Relaxed structures: InNbS4

A uniaxial stress strained InNbS4 along [11-20]. Positive strain is tensile. The atoms and the rest of the lattice relaxed, so that the only stress is the imposed one.

InNbS4 (P-6m2), +1% uniaxial strain along [11-20], relaxed in PBE+D3(BJ) (GPAW):
{"group": "Amm2", "cell": {"a": 11.967, "b": 3.434, "c": 5.861}, "sites": [["In", "2b", 0.5, 0, 0.3353], ["Nb", "2a", 0, 0, 0.9993], ["S", "4c", 0.1276, 0, 0.334], ["S", "4c", 0.358, 0, 0.9987]]}

InNbS4 (P-6m2), +2% uniaxial strain along [11-20], relaxed in PBE+D3(BJ) (GPAW):
{"group": "Amm2", "cell": {"a": 11.929, "b": 3.468, "c": 5.834}, "sites": [["In", "2b", 0.5, 0, 0.3371], ["Nb", "2a", 0, 0, 0.9987], ["S", "4c", 0.1277, 0, 0.3348], ["S", "4c", 0.3581, 0, 0.9973]]}

InNbS4 (P-6m2), +3% uniaxial strain along [11-20], relaxed in PBE+D3(BJ) (GPAW):
{"group": "Amm2", "cell": {"a": 11.849, "b": 3.502, "c": 5.819}, "sites": [["In", "2b", 0.5, 0, 0.3403], ["Nb", "2a", 0, 0, 0.9963], ["S", "4c", 0.1281, 0, 0.3338], ["S", "4c", 0.3578, 0, 0.9979]]}

InNbS4 (P-6m2), +3% uniaxial strain along [11-20], other dimensions held, relaxed in PBE+D3(BJ) (GPAW):
{"group": "Amm2", "cell": {"a": 12.013, "b": 3.502, "c": 5.889}, "sites": [["In", "2b", 0.5, 0, 0.3377], ["Nb", "2a", 0, 0, 0.998], ["S", "4c", 0.1261, 0, 0.3342], ["S", "4c", 0.3599, 0, 0.9979]]}
